Relaxed structures: CuAlSe2

Films of CuAlSe2 with (101) faces were cut to different thicknesses. Each has the bulk's composition, and bare surfaces. Indices refer to the conventional cell of the ordered crystal (P42/m). The in-plane lattice was held at the bulk's, and all atoms relaxed.

The (101) surface of CuAlSe2 (P42/m), 4.2 Å film, relaxed in r2SCAN:
8
Lattice="8.4969 0 0 0 5.8592 0 0 0 15.4788" pbc="T T F"
Se 1.374 4.441 6.356
Se 5.436 4.697 6.59
Al 3.207 5.415 7.16
Cu 0.305 0 7.739
Cu 4.554 2.93 7.739
Al 5.901 0.444 8.319
Se 3.672 1.162 8.889
Se 7.734 1.418 9.123

The (101) surface of CuAlSe2 (P42/m), 4.2 Å film, relaxed in PBEsol:
8
Lattice="8.3521 0 0 0 5.6901 0 0 0 15.4788" pbc="T T F"
Se 1.299 4.217 6.378
Se 5.357 4.565 6.538
Al 3.122 5.238 7.18
Cu 0.3 0 7.739
Cu 4.476 2.845 7.739
Al 5.83 0.452 8.299
Se 3.595 1.125 8.941
Se 7.653 1.473 9.101

The (101) surface of CuAlSe2 (P42/m), 4.2 Å film, relaxed in r2SCAN+D3(BJ):
8
Lattice="8.3495 0 0 0 5.7164 0 0 0 15.4788" pbc="T T F"
Se 1.316 4.255 6.362
Se 5.365 4.598 6.553
Al 3.131 5.269 7.159
Cu 0.3 0 7.739
Cu 4.475 2.858 7.739
Al 5.819 0.447 8.32
Se 3.584 1.118 8.925
Se 7.634 1.462 9.117

The (101) surface of CuAlSe2 (P42/m), 8.3 Å film, relaxed in r2SCAN:
16
Lattice="8.4969 0 0 0 5.8592 0 0 0 19.644" pbc="T T F"
Se 1.41 4.572 6.158
Se 5.453 4.763 6.681
Al 3.217 5.499 7.104
Cu 0.305 0.01 7.611
Cu 4.395 3.012 7.676
Al 5.708 0.06 8.81
Se 3.569 1.248 8.851
Se 7.664 1.446 8.964
Se 5.997 4.413 10.68
Se 1.595 4.611 10.793
Al 7.953 5.799 10.834
Cu 0.769 2.847 11.968
Cu 4.859 5.849 12.033
Al 1.947 0.36 12.54
Se 8.208 1.096 12.963
Se 3.755 1.287 13.486

The (101) surface of CuAlSe2 (P42/m), 8.3 Å film, relaxed in PBEsol:
16
Lattice="8.3521 0 0 0 5.6901 0 0 0 19.644" pbc="T T F"
Se 1.284 4.282 6.292
Se 5.307 4.685 6.67
Al 3.056 5.341 7.198
Cu 4.245 2.975 7.72
Cu 0.241 5.636 7.724
Al 5.581 0.081 8.835
Se 3.428 1.259 8.951
Se 7.528 1.491 8.994
Se 5.9 4.199 10.65
Se 1.648 4.431 10.693
Al 7.848 5.609 10.809
Cu 4.835 0.054 11.92
Cu 0.831 2.715 11.924
Al 2.02 0.349 12.446
Se 8.121 1.005 12.974
Se 3.793 1.409 13.352

The (101) surface of CuAlSe2 (P42/m), 8.3 Å film, relaxed in r2SCAN+D3(BJ):
16
Lattice="8.3495 0 0 0 5.7164 0 0 0 19.644" pbc="T T F"
Se 1.345 4.341 6.215
Se 5.374 4.703 6.654
Al 3.123 5.367 7.12
Cu 4.304 2.97 7.668
Cu 0.276 5.684 7.651
Al 5.599 0.083 8.814
Se 3.453 1.248 8.879
Se 7.554 1.461 8.992
Se 5.87 4.255 10.652
Se 1.621 4.468 10.765
Al 7.825 5.633 10.83
Cu 4.798 0.033 11.993
Cu 0.771 2.747 11.976
Al 1.952 0.349 12.524
Se 8.05 1.013 12.99
Se 3.73 1.375 13.429

The (101) surface of CuAlSe2 (P42/m), 8.3 Å film, relaxed in HSE06:
16
Lattice="8.6789 0 0 0 6.1036 0 0 0 19.644" pbc="T T F"
Se 1.562 5.16 5.902
Se 5.556 4.905 6.729
Al 3.379 5.831 7.007
Cu 0.363 0.181 7.451
Cu 4.602 3.058 7.698
Al 5.843 0.02 8.809
Se 3.741 1.248 8.816
Se 7.79 1.418 8.928
Se 6.163 4.686 10.716
Se 1.534 4.856 10.828
Al 8.111 6.084 10.835
Cu 0.673 3.046 11.946
Cu 4.912 5.922 12.193
Al 1.896 0.272 12.637
Se 8.398 1.199 12.915
Se 3.712 0.943 13.742

The (101) surface of CuAlSe2 (P42/m), 12.5 Å film, relaxed in r2SCAN:
24
Lattice="8.4969 0 0 0 5.8592 0 0 0 23.8092" pbc="T T F"
Se 1.457 4.535 6.155
Se 5.499 4.753 6.622
Al 3.267 5.484 7.075
Cu 0.358 0.002 7.583
Cu 4.446 3.003 7.63
Al 5.774 0.063 8.738
Se 3.628 1.238 8.814
Se 7.715 1.464 8.903
Se 6.064 4.43 10.617
Al 8.007 0.008 10.817
Se 1.617 4.677 10.873
Cu 4.859 0 11.905
Cu 0.61 2.93 11.905
Se 8.101 1.182 12.936
Al 1.711 5.851 12.992
Se 3.654 1.43 13.192
Se 2.003 4.395 14.906
Se 6.09 4.621 14.995
Al 3.944 5.796 15.071
Cu 5.272 2.857 16.18
Cu 0.863 5.857 16.226
Al 6.45 0.376 16.735
Se 4.219 1.106 17.187
Se 8.26 1.324 17.654

The (101) surface of CuAlSe2 (P42/m), 12.5 Å film, relaxed in PBEsol:
24
Lattice="8.3521 0 0 0 5.6901 0 0 0 23.8092" pbc="T T F"
Se 1.285 4.268 6.328
Se 5.299 4.695 6.641
Al 3.058 5.354 7.202
Cu 4.245 2.985 7.705
Cu 0.241 5.653 7.727
Al 5.595 0.107 8.792
Se 3.441 1.272 8.951
Se 7.527 1.532 8.963
Se 5.922 4.233 10.615
Al 7.844 0.015 10.829
Se 1.624 4.543 10.829
Cu 4.776 0 11.905
Cu 0.6 2.845 11.905
Se 7.929 1.147 12.98
Al 1.708 5.675 12.98
Se 3.63 1.458 13.194
Se 2.026 4.159 14.846
Se 6.112 4.418 14.858
Al 3.957 5.583 15.017
Cu 0.959 0.037 16.083
Cu 5.307 2.705 16.105
Al 6.494 0.336 16.607
Se 4.253 0.995 17.168
Se 8.267 1.422 17.482

The (101) surface of CuAlSe2 (P42/m), 12.5 Å film, relaxed in r2SCAN+D3(BJ):
24
Lattice="8.3495 0 0 0 5.7164 0 0 0 23.8092" pbc="T T F"
Se 1.372 4.306 6.249
Se 5.386 4.708 6.622
Al 3.143 5.369 7.13
Cu 0.303 5.686 7.647
Cu 4.324 2.976 7.656
Al 5.642 0.098 8.767
Se 3.492 1.254 8.883
Se 7.578 1.499 8.94
Se 5.937 4.273 10.604
Al 7.862 0.007 10.822
Se 1.633 4.568 10.853
Cu 4.775 0 11.905
Cu 0.6 2.858 11.905
Se 7.916 1.148 12.957
Al 1.687 5.709 12.987
Se 3.613 1.444 13.205
Se 1.972 4.218 14.869
Se 6.058 4.463 14.927
Al 3.908 5.618 15.042
Cu 0.897 0.031 16.162
Cu 5.225 2.741 16.153
Al 6.406 0.347 16.68
Se 4.163 1.009 17.187
Se 8.177 1.41 17.56

The (101) surface of CuAlSe2 (P42/m), 12.5 Å film, relaxed in HSE06:
24
Lattice="8.6789 0 0 0 6.1036 0 0 0 23.8092" pbc="T T F"
Se 1.691 5.049 5.865
Se 5.709 4.874 6.614
Al 3.523 5.773 6.909
Cu 0.511 0.108 7.404
Cu 4.747 3.024 7.573
Se 3.88 1.218 8.693
Al 5.991 6.101 8.69
Se 7.938 1.385 8.849
Se 6.247 4.694 10.628
Al 8.209 6.099 10.807
Se 1.606 4.875 10.925
Cu 4.963 0 11.905
Cu 0.624 3.052 11.905
Se 8.32 1.229 12.884
Al 1.717 0.004 13.002
Se 3.679 1.41 13.181
Se 1.988 4.719 14.96
Al 3.936 0.003 15.119
Se 6.046 4.886 15.116
Cu 5.179 3.079 16.236
Cu 0.736 5.995 16.406
Al 6.403 0.33 16.9
Se 4.217 1.229 17.196
Se 8.235 1.055 17.944

The (101) surface of CuAlSe2 (P42/m), 16.7 Å film, relaxed in r2SCAN:
32
Lattice="8.4969 0 0 0 5.8592 0 0 0 27.9744" pbc="T T F"
Se 1.506 4.549 6.105
Se 5.548 4.758 6.583
Al 3.316 5.49 7.032
Cu 0.405 0.012 7.538
Cu 4.496 3.007 7.591
Al 5.821 0.066 8.7
Se 3.676 1.243 8.774
Se 7.762 1.468 8.864
Se 6.114 4.431 10.578
Al 8.057 0.008 10.773
Se 1.665 4.672 10.814
Cu 4.916 0.011 11.859
Cu 0.665 2.924 11.855
Se 8.158 1.178 12.895
Al 1.775 5.858 12.921
Se 3.706 1.446 13.133
Se 2.068 4.413 14.841
Al 4 0.001 15.053
Se 6.114 4.681 15.08
Cu 5.11 2.935 16.12
Cu 0.859 5.848 16.115
Se 4.11 1.188 17.161
Al 6.214 5.851 17.201
Se 8.158 1.429 17.396
Se 6.51 4.391 19.111
Se 2.099 4.616 19.201
Al 8.45 5.793 19.275
Cu 1.278 2.852 20.384
Cu 5.369 5.847 20.437
Al 2.459 0.369 20.942
Se 0.227 1.101 21.391
Se 4.269 1.31 21.87

The (101) surface of CuAlSe2 (P42/m), 16.7 Å film, relaxed in PBEsol:
32
Lattice="8.3521 0 0 0 5.6901 0 0 0 27.9744" pbc="T T F"
Se 1.286 4.277 6.329
Se 5.3 4.707 6.639
Al 3.059 5.365 7.201
Cu 4.246 2.997 7.704
Cu 0.242 5.665 7.726
Al 5.596 0.116 8.79
Se 3.442 1.284 8.95
Se 7.527 1.543 8.962
Se 5.922 4.242 10.614
Al 7.843 0.024 10.826
Se 1.619 4.543 10.808
Cu 4.764 0.03 11.869
Cu 0.607 2.84 11.89
Al 1.717 0.005 12.943
Se 7.932 1.15 12.978
Se 3.623 1.494 13.153
Se 2.053 4.196 14.821
Se 6.096 4.54 14.996
Al 3.959 5.685 15.032
Cu 5.069 2.85 16.085
Cu 0.912 5.66 16.105
Al 6.185 5.666 17.148
Se 4.057 1.147 17.167
Se 8.107 1.448 17.36
Se 6.502 4.147 19.013
Se 2.234 4.406 19.024
Al 0.08 5.574 19.184
Cu 5.434 0.025 20.248
Cu 1.43 2.693 20.27
Al 2.617 0.325 20.773
Se 0.376 0.983 21.335
Se 4.39 1.413 21.645

The (101) surface of CuAlSe2 (P42/m), 16.7 Å film, relaxed in r2SCAN+D3(BJ):
32
Lattice="8.3495 0 0 0 5.7164 0 0 0 27.9744" pbc="T T F"
Se 1.406 4.351 6.219
Se 5.422 4.732 6.611
Al 3.18 5.398 7.11
Cu 0.339 0.003 7.63
Cu 4.364 3 7.646
Al 5.675 0.12 8.757
Se 3.526 1.278 8.868
Se 7.61 1.52 8.935
Se 5.969 4.289 10.591
Al 7.891 0.024 10.812
Se 1.656 4.573 10.818
Cu 4.809 0.025 11.879
Cu 0.636 2.864 11.89
Al 1.731 0.01 12.94
Se 7.955 1.156 12.953
Se 3.639 1.479 13.156
Se 2.036 4.237 14.818
Se 6.069 4.56 15.022
Al 3.943 5.706 15.035
Cu 5.038 2.852 16.084
Cu 0.865 5.691 16.095
Se 4.018 1.144 17.157
Al 6.133 5.693 17.162
Se 8.055 1.427 17.383
Se 6.414 4.196 19.04
Se 2.148 4.439 19.106
Al 0 5.597 19.217
Cu 1.311 2.716 20.328
Cu 5.336 5.713 20.345
Al 2.495 0.318 20.864
Se 0.252 0.985 21.364
Se 4.268 1.365 21.755
